Crystal record: Hf4Zr3ScAl12 (P1)

Hf4Zr3ScAl12 was modelled from Zr2Al3 (Fdd2) by making a 4 + 4 superlattice of Zr and Hf (100) planes, then replacing 25% of the Zr by Sc in an ordered pattern.

Method
The geometry is from r2SCAN (VASP, 450 eV cutoff). Values from PBEsol (VASP) follow a separate relaxation.

Computing times, on virtual CPUs of a shared AMD EPYC server
Method | k-points | One run
r2SCAN (VASP) | 6×6×4 | 6.3 min on 16 CPUs
PBEsol (VASP) | 6×6×4 | 3 min on 12 CPUs
One run is the wall time to compute the 20-atom cell from scratch, at fixed geometry with those k-points, plus any analysis of its bands, orbitals and charges, which differs between methods.

The density of states is a broadened average over interpolated bands, and can be 20% or more from the value at the Fermi level itself.

Properties
Property | r2SCAN | PBEsol
Formation energy (eV/atom) | −0.507 | −0.458
Volume per atom (Å³) | 18.30 | 18.08
Density of states within 0.4 eV of E_F (states/eV per atom) | 0.54 | 0.59

It has no band gap in r2SCAN, and the states at the Fermi level are mainly Hf d and Zr d.

Stability
At 0 K, the machine-learned potential PET-OMat-S finds no imaginary vibration in a supercell of 80 atoms. Its r2SCAN energy of mixing from HfZrAl3 and HfScAl3 in the C2 structure is +4 meV/atom.

Structure
Triclinic, P1 (No. 1), with a = 5.529 Å, b = 7.455 Å, c = 9.552 Å, α = 90.0°, β = 90.0°, γ = 68.4°
Al (0.137, 0.999, 0.002), (0.640, 0.001, 0.498), (0.638, 0.500, 0.248), (0.140, 0.499, 0.750), (0.623, 0.771, 0.069), (0.123, 0.769, 0.567), (0.894, 0.232, 0.431), (0.393, 0.230, 0.932), (0.124, 0.269, 0.182), (0.622, 0.270, 0.681), (0.893, 0.731, 0.318), (0.393, 0.731, 0.821)
Hf (0.197, 0.605, 0.069), (0.306, 0.392, 0.429), (0.697, 0.107, 0.185), (0.301, 0.895, 0.317)
Sc (0.697, 0.606, 0.567)
Zr (0.804, 0.394, 0.934), (0.198, 0.104, 0.681), (0.805, 0.895, 0.819)